Relaxed structures: PbTiO3

In PbTiO3, one Ti atom in 6 was replaced by In or Hf. All runs used one cell of 30 atoms, in which the atoms and the lattice relaxed.

In substituting for Ti in PbTiO3 (P4mm), 1 in 6, relaxed in PBEsol (VASP):
30
Lattice="0.0005 4.5786 -5.4141 -5.4141 4.5786 0.0005 2.7096 9.1585 2.7096" pbc="T T T"
O -1.365 6.776 -4.072
O -4.122 11.254 -3.994
O -1.273 11.288 -3.98
O -0.045 13.674 -2.753
Pb -2.703 14.446 -2.765
Ti -0.016 2.675 -2.723
O 0.033 4.421 -2.674
Pb -2.723 5.217 -2.718
Ti -0.001 7.273 -2.709
O 0.006 9.034 -2.701
Pb -2.692 9.842 -2.656
Ti 0.01 11.912 -2.698
O -4.129 6.671 -1.421
O -1.287 6.675 -1.416
O 1.345 11.39 -1.363
O -1.361 15.945 -1.373
O -4.056 11.417 -1.349
O -1.326 11.454 -1.342
Pb -0.011 0.639 -0.016
Ti -2.698 2.712 0.009
O -2.676 4.462 0.032
Pb 0.051 5.263 0.015
In -2.706 7.34 0.002
O -2.666 9.39 0.042
Pb -0.058 9.867 0.004
Ti -2.712 11.864 -0.004
O -2.737 13.625 -0.03
O 1.334 11.366 1.346
O 1.365 6.876 1.38
O -1.342 11.458 1.366

Hf substituting for Ti in PbTiO3 (P4mm), 1 in 6, relaxed in PBEsol (VASP) (doubtful):
30
Lattice="0.001 4.1536 -5.5435 -5.5435 4.1536 0.001 2.7713 8.3072 2.7713" pbc="T T T"
O -1.404 6.235 -4.176
O -4.211 10.342 -4.117
O -1.33 10.359 -4.102
Pb -2.786 4.612 -2.865
Ti -0.013 2.387 -2.785
O -0.013 4.156 -2.785
Ti -0.001 6.554 -2.773
O 0.01 8.332 -2.763
Ti 0.013 10.685 -2.759
Pb -2.758 12.957 -2.762
Pb -2.77 8.78 -2.667
O 0.025 12.476 -2.747
O -4.212 6.203 -1.44
O -1.346 6.189 -1.44
O -4.156 10.381 -1.384
O -1.364 10.394 -1.369
O 1.387 10.352 -1.385
O -1.393 14.529 -1.411
Pb -0.094 0.459 -0.014
Ti -2.775 2.428 -0.003
O -2.775 4.208 -0.003
Pb 0.104 4.626 0.002
Hf -2.768 6.463 0.005
O -2.793 8.433 -0.021
Pb 0.01 8.803 0.013
Ti -2.759 10.679 0.013
O -2.783 12.466 -0.01
O 1.402 6.24 1.407
O -1.375 10.395 1.397
O 1.361 10.375 1.378
